NiNa2Mn2O6 (R3)

This crystal was derived from MgAg2Mn2O6 (R-3) by replacing Mg by Ni, then replacing Ag by Na.

Method
The geometry is from PBEsol (VASP, 520 eV cutoff) under symmetry constraints. Single-point runs followed with the hybrid HSE06 (VASP). Values from the machine-learned potential PET-OMat-S+D3(BJ) follow a separate relaxation.

Computing times, on virtual CPUs of a shared AMD EPYC server
Method | k-points | One run
PBEsol (VASP) | 7×7×7 | not given
r2SCAN (VASP) | 7×7×7 | not given
B1WC (VASP) | 3×3×3 | not given
HSE06 (VASP) | 3×3×3 | not given
PET-OMat-S+D3(BJ) | n/a | under 1 s on 1 CPU
PBEsol+DMFT (w2dynamics) | 8×8×8 | 22 min on 8 CPUs
One run is the wall time to compute the 11-atom cell from scratch, at fixed geometry with those k-points, plus any analysis of its bands, orbitals and charges, which differs between methods. Semilocal runs correct the energies, forces and stresses of B1WC (VASP) and HSE06 (VASP) for a coarse k-mesh, and a single run's time leaves them out. DMFT's k-points and times are for primitive cells, which can have fewer atoms, and one run covers its bands and all the iterations of its loop.

To within 0.02 Å, the relaxed crystal has the higher symmetry R-3. In a test of crystals so near a higher symmetry, about one in twenty had stopped over 1 meV per atom short of its minimum. The formation energy's elemental references include antiferromagnetic fcc Mn. The HSE06 k-mesh is coarse, which can put its gap about 0.05 eV off. Bulk NiNa2Mn2O6 was computed with one antiparallel order, which can lower its symmetry. At its relaxed geometry under PBEsol, the parallel order ends about 40 meV per magnetic atom higher, and no other order was tried.

Properties
Property | Method and value
Band gap (eV) | PBEsol gives 0.98, HSE06 gives 3.30
Formation energy (eV/atom) | PBEsol gives −1.640
Spin moment per atom (μB) | PBEsol gives 0.18, HSE06 gives 0.18
Volume per atom (Å³) | PBEsol gives 10.67, PET-OMat-S+D3(BJ) gives 11.02
Bulk modulus (GPa) | PET-OMat-S+D3(BJ) gives 98

In PBEsol the valence edge is mainly Ni d and O p; the conduction edge is mainly Mn d and Ni d. Dynamical mean-field theory (PBEsol+DMFT in w2dynamics; U = 6.8 eV and J = 0.76 eV on Mn d; U = 8.9 eV and J = 0.93 eV on Ni d; a static U of 8 eV on O p) describes the paramagnet at 600 K. Such results depend on U and J, and a gap is typically 0.6 eV off. The paramagnet is an insulator, whose states are 47% Ni and Mn d just below the gap and 83% just above. It has a gap of about 2.4 eV and unscreened d moments of up to 3.0 μB.

Stability
At 0 K, PET-OMat-S+D3(BJ) finds no imaginary vibration in a supercell of 44 atoms.

Structure
data_NiNa2Mn2O6
_symmetry_space_group_name_H-M 'R3'
_symmetry_Int_Tables_number 146
_cell_length_a 4.955
_cell_length_b 4.955
_cell_length_c 16.56
_cell_angle_alpha 90
_cell_angle_beta 90
_cell_angle_gamma 120
loop_
_atom_site_label
_atom_site_fract_x
_atom_site_fract_y
_atom_site_fract_z
O1 0.3552 0.0056 0.0621
O2 0.31 0.3253 0.2711
Ni1 0 0 0.0002
Mn1 0 0 0.6625
Mn2 0 0 0.3375
Na1 0 0 0.8368
Na2 0 0 0.1633